Relaxed structures: W2B

The amount of Fe in W2B was varied, by putting it in place of one W atom in cells of 24 and 6 atoms. In each cell the atoms and the lattice relaxed.

Fe substituting for W in W2B (I4/mcm), 6.25% Fe, spin-polarized, relaxed in r2SCAN:
{"group": "Imm2", "cell": {"a": 7.861, "b": 9.45, "c": 7.824}, "sites": [["B", "8e", 0.2487, 0.1223, 0.7503], ["B", "8e", 0.2495, 0.3748, 0.7503], ["Fe", "2a", 0, 0, 0.8297], ["W", "2a", 0, 0, 0.1633], ["W", "2b", 0, 0.5, 0.1704], ["W", "2b", 0, 0.5, 0.829], ["W", "4c", 0.1689, 0, 0.5], ["W", "4c", 0.169, 0.5, 0.5011], ["W", "4d", 0, 0.2453, 0.6725], ["W", "4d", 0, 0.2489, 0.3301], ["W", "8e", 0.1687, 0.2481, 0.9995]]}

Fe substituting for W in W2B (I4/mcm), 6.25% Fe, spin-polarized, relaxed in PBEsol:
{"group": "Imm2", "cell": {"a": 7.817, "b": 9.415, "c": 7.788}, "sites": [["B", "8e", 0.2462, 0.1181, 0.7511], ["B", "8e", 0.2499, 0.375, 0.7504], ["Fe", "2a", 0, 0, 0.8261], ["W", "2a", 0, 0, 0.1606], ["W", "2b", 0, 0.5, 0.1704], ["W", "2b", 0, 0.5, 0.8292], ["W", "4c", 0.1683, 0, 0.4989], ["W", "4c", 0.1689, 0.5, 0.5019], ["W", "4d", 0, 0.2451, 0.6732], ["W", "4d", 0, 0.2489, 0.3301], ["W", "8e", 0.1688, 0.2482, 0.9999]]}

Fe substituting for W in W2B (I4/mcm), 6.25% Fe, spin-polarized, relaxed in HSE06:
{"group": "Imm2", "cell": {"a": 7.85, "b": 9.451, "c": 7.81}, "sites": [["B", "8e", 0.2493, 0.3743, 0.7504], ["B", "8e", 0.2498, 0.1253, 0.7497], ["Fe", "2a", 0, 0, 0.832], ["W", "2a", 0, 0, 0.165], ["W", "2b", 0, 0.5, 0.1712], ["W", "2b", 0, 0.5, 0.8291], ["W", "4c", 0.1692, 0.5, 0.5009], ["W", "4c", 0.1693, 0, 0.5009], ["W", "4d", 0, 0.2465, 0.6715], ["W", "4d", 0, 0.2488, 0.3297], ["W", "8e", 0.1687, 0.2479, 0.9991]]}

Fe substituting for W in W2B (I4/mcm), 6.25% Fe, spin-polarized, relaxed in HISS:
{"group": "Imm2", "cell": {"a": 7.83, "b": 9.415, "c": 7.795}, "sites": [["B", "8e", 0.2492, 0.3739, 0.7504], ["B", "8e", 0.2499, 0.1266, 0.7495], ["Fe", "2a", 0, 0, 0.832], ["W", "2a", 0, 0, 0.1649], ["W", "2b", 0, 0.5, 0.1717], ["W", "2b", 0, 0.5, 0.829], ["W", "4c", 0.1692, 0, 0.5011], ["W", "4c", 0.1694, 0.5, 0.501], ["W", "4d", 0, 0.247, 0.6713], ["W", "4d", 0, 0.2487, 0.3298], ["W", "8e", 0.1686, 0.2479, 0.9991]]}

Fe substituting for W in W2B (I4/mcm), 25% Fe, spin-polarized, relaxed in r2SCAN:
6
Lattice="-2.7711 2.7711 2.3122 2.7711 -2.7711 2.3122 2.7154 2.7154 -2.3122" pbc="T T T"
B 2.71 2.71 -1.156
W 1.829 0.885 0
Fe 0.911 3.682 0
B 2.71 2.71 1.156
W 1.817 -0.955 2.312
W 0.885 1.829 2.312

Fe substituting for W in W2B (I4/mcm), 25% Fe, spin-polarized, relaxed in PBEsol:
6
Lattice="-2.7448 2.7448 2.287 2.7448 -2.7448 2.287 2.6994 2.6994 -2.287" pbc="T T T"
B 2.684 2.684 -1.144
W 1.807 0.877 0
Fe 0.923 3.668 0
B 2.684 2.684 1.144
W 1.822 -0.922 2.287
W 0.877 1.807 2.287

Fe substituting for W in W2B (I4/mcm), 25% Fe, spin-polarized, relaxed in HSE06 (doubtful):
6
Lattice="-2.7888 2.7888 2.3174 2.7888 -2.7888 2.3174 2.7196 2.7196 -2.3174" pbc="T T T"
W 1.837 0.887 0
Fe 0.896 3.685 0
B 0.003 0.003 1.159
W 1.813 -0.976 2.317
W 0.887 1.837 2.317
B 0.003 0.003 3.476

Fe substituting for W in W2B (I4/mcm), 25% Fe, spin-polarized, relaxed in HISS (doubtful):
6
Lattice="-2.7851 2.7851 2.3083 2.7851 -2.7851 2.3083 2.7179 2.7179 -2.3083" pbc="T T T"
W 1.835 0.887 0
Fe 0.9 3.686 0
B 0.004 0.004 1.154
W 1.806 -0.979 2.308
W 0.887 1.835 2.308
B 0.004 0.004 3.462
